Relaxed structures: Hg3PbTe4

In Hg3PbTe4, every Hg atom was replaced by Zn, Ge, Cd or Sn. Each began in the structure of Hg3PbTe4, and the atoms and the lattice relaxed within its symmetry.

Hg3PbTe4 (Pm-3m), unstable to distortion according to a learned potential, relaxed in TM (VASP):
{"group": "Pm-3m", "cell": {"a": 6.138}, "sites": [["Hg", "3d", 0, 0, 0.5], ["Pb", "1b", 0.5, 0.5, 0.5], ["Te", "1a", 0, 0, 0], ["Te", "3c", 0, 0.5, 0.5]]}

Hg3PbTe4 (Pm-3m), unstable to distortion according to a learned potential, relaxed in vdW-DF2 (SIESTA):
{"group": "Pm-3m", "cell": {"a": 6.542}, "sites": [["Hg", "3d", 0, 0, 0.5], ["Pb", "1b", 0.5, 0.5, 0.5], ["Te", "1a", 0, 0, 0], ["Te", "3c", 0, 0.5, 0.5]]}

Zn3PbTe4 (Pm-3m), unstable to distortion according to a learned potential, relaxed in PBEsol (GPAW):
{"group": "Pm-3m", "cell": {"a": 5.884}, "sites": [["Pb", "1b", 0.5, 0.5, 0.5], ["Te", "1a", 0, 0, 0], ["Te", "3c", 0, 0.5, 0.5], ["Zn", "3d", 0, 0, 0.5]]}

Zn3PbTe4 (Pm-3m), unstable to distortion according to a learned potential, relaxed in TM (VASP):
{"group": "Pm-3m", "cell": {"a": 5.883}, "sites": [["Pb", "1b", 0.5, 0.5, 0.5], ["Te", "1a", 0, 0, 0], ["Te", "3c", 0, 0.5, 0.5], ["Zn", "3d", 0, 0, 0.5]]}

Zn3PbTe4 (Pm-3m), unstable to distortion according to a learned potential, relaxed in vdW-DF2 (SIESTA):
{"group": "Pm-3m", "cell": {"a": 6.31}, "sites": [["Pb", "1b", 0.5, 0.5, 0.5], ["Te", "1a", 0, 0, 0], ["Te", "3c", 0, 0.5, 0.5], ["Zn", "3d", 0, 0, 0.5]]}

PbGe3Te4 (Pm-3m), unstable to distortion according to a learned potential, relaxed in r2SCAN (VASP):
{"group": "Pm-3m", "cell": {"a": 6.143}, "sites": [["Ge", "3d", 0, 0, 0.5], ["Pb", "1b", 0.5, 0.5, 0.5], ["Te", "1a", 0, 0, 0], ["Te", "3c", 0, 0.5, 0.5]]}

PbGe3Te4 (Pm-3m), unstable to distortion according to a learned potential, relaxed in PBEsol (GPAW):
{"group": "Pm-3m", "cell": {"a": 6.058}, "sites": [["Ge", "3d", 0, 0, 0.5], ["Pb", "1b", 0.5, 0.5, 0.5], ["Te", "1a", 0, 0, 0], ["Te", "3c", 0, 0.5, 0.5]]}

PbGe3Te4 (Pm-3m), unstable to distortion according to a learned potential, relaxed in TM (VASP):
{"group": "Pm-3m", "cell": {"a": 6.07}, "sites": [["Ge", "3d", 0, 0, 0.5], ["Pb", "1b", 0.5, 0.5, 0.5], ["Te", "1a", 0, 0, 0], ["Te", "3c", 0, 0.5, 0.5]]}

PbGe3Te4 (Pm-3m), unstable to distortion according to a learned potential, relaxed in vdW-DF2 (SIESTA):
{"group": "Pm-3m", "cell": {"a": 6.496}, "sites": [["Ge", "3d", 0, 0, 0.5], ["Pb", "1b", 0.5, 0.5, 0.5], ["Te", "1a", 0, 0, 0], ["Te", "3c", 0, 0.5, 0.5]]}

Cd3PbTe4 (Pm-3m), unstable to distortion according to a learned potential, relaxed in PBEsol (GPAW):
{"group": "Pm-3m", "cell": {"a": 6.096}, "sites": [["Cd", "3d", 0, 0, 0.5], ["Pb", "1b", 0.5, 0.5, 0.5], ["Te", "1a", 0, 0, 0], ["Te", "3c", 0, 0.5, 0.5]]}

Cd3PbTe4 (Pm-3m), unstable to distortion according to a learned potential, relaxed in TM (VASP):
{"group": "Pm-3m", "cell": {"a": 6.126}, "sites": [["Cd", "3d", 0, 0, 0.5], ["Pb", "1b", 0.5, 0.5, 0.5], ["Te", "1a", 0, 0, 0], ["Te", "3c", 0, 0.5, 0.5]]}

Cd3PbTe4 (Pm-3m), unstable to distortion according to a learned potential, relaxed in vdW-DF2 (SIESTA):
{"group": "Pm-3m", "cell": {"a": 6.51}, "sites": [["Cd", "3d", 0, 0, 0.5], ["Pb", "1b", 0.5, 0.5, 0.5], ["Te", "1a", 0, 0, 0], ["Te", "3c", 0, 0.5, 0.5]]}

Sn3PbTe4 (Pm-3m), relaxed in r2SCAN (VASP):
{"group": "Pm-3m", "cell": {"a": 6.415}, "sites": [["Pb", "1b", 0.5, 0.5, 0.5], ["Sn", "3d", 0, 0, 0.5], ["Te", "1a", 0, 0, 0], ["Te", "3c", 0, 0.5, 0.5]]}

Sn3PbTe4 (Pm-3m), relaxed in TM (VASP):
{"group": "Pm-3m", "cell": {"a": 6.331}, "sites": [["Pb", "1b", 0.5, 0.5, 0.5], ["Sn", "3d", 0, 0, 0.5], ["Te", "1a", 0, 0, 0], ["Te", "3c", 0, 0.5, 0.5]]}

Cd3PbTe4 (Pm-3m), held on the lattice of Hg3PbTe4, relaxed in r2SCAN (VASP):
{"group": "Pm-3m", "cell": {"a": 6.215}, "sites": [["Cd", "3d", 0, 0, 0.5], ["Pb", "1b", 0.5, 0.5, 0.5], ["Te", "1a", 0, 0, 0], ["Te", "3c", 0, 0.5, 0.5]]}

Cd3PbTe4 (Pm-3m), held on the lattice of Hg3PbTe4, relaxed in PBEsol (GPAW):
{"group": "Pm-3m", "cell": {"a": 6.118}, "sites": [["Cd", "3d", 0, 0, 0.5], ["Pb", "1b", 0.5, 0.5, 0.5], ["Te", "1a", 0, 0, 0], ["Te", "3c", 0, 0.5, 0.5]]}

Cd3PbTe4 (Pm-3m), held on the lattice of Hg3PbTe4, relaxed in TM (VASP):
{"group": "Pm-3m", "cell": {"a": 6.138}, "sites": [["Cd", "3d", 0, 0, 0.5], ["Pb", "1b", 0.5, 0.5, 0.5], ["Te", "1a", 0, 0, 0], ["Te", "3c", 0, 0.5, 0.5]]}

Cd3PbTe4 (Pm-3m), held on the lattice of Hg3PbTe4, relaxed in vdW-DF2 (SIESTA):
{"group": "Pm-3m", "cell": {"a": 6.542}, "sites": [["Cd", "3d", 0, 0, 0.5], ["Pb", "1b", 0.5, 0.5, 0.5], ["Te", "1a", 0, 0, 0], ["Te", "3c", 0, 0.5, 0.5]]}
